Monoclinic V3Te2Se2 from first principles

The starting structure is a calculated one from the Alexandria database (agm005559586).

How was it computed?
Structure relaxed by PBEsol in the program VASP. Also run on that structure: the hybrid HSE06 (VASP). Relaxed separately: r2SCAN (VASP) and TM (VASP).

Computing times, on virtual CPUs of a shared AMD EPYC server
Method | k-points | One run
PBEsol (VASP) | 11×7×11 | 4.8 min on 16 CPUs
r2SCAN (VASP) | 11×7×11 | 10 min on 16 CPUs
TM (VASP) | 11×7×11 | 8.3 min on 16 CPUs
HSE06 (VASP) | 6×4×6 | 6.8 h on 16 CPUs
One run is the wall time to compute the 7-atom cell from scratch, at fixed geometry with those k-points, plus any analysis of its bands, orbitals and charges, which differs between methods.

TM is Tao and Mo's meta-GGA, which comes from an expansion of the density matrix. The density of states is a broadened average over interpolated bands, and can be 20% or more from the value at the Fermi level itself. The spins were started parallel.

Where are the atoms?
{"space_group": "C2/m (No. 12)", "abc_angstrom": [13.695, 3.474, 6.329], "angles": [90, 117.32, 90], "sites": [["V", "2a", 0, 0, 0], ["V", "4i", 0.2574, 0, 0.338], ["Se", "4i", 0.1087, 0, 0.4424], ["Te", "4i", 0.3605, 0, 0.0395]]}

What does the calculation predict?
Formation energy (eV/atom): PBEsol gives −0.584
Spin moment per atom (μB): PBEsol gives 0.22, HSE06 gives 0.29, r2SCAN gives 1.00, TM gives 0.24
Volume per atom (Å³): PBEsol gives 19.11, TM gives 19.54
Density of states within 0.4 eV of E_F (states/eV per atom): PBEsol gives 0.64, r2SCAN gives 0.48, TM gives 0.52

It has no band gap in PBEsol, and the states at the Fermi level are mainly V d.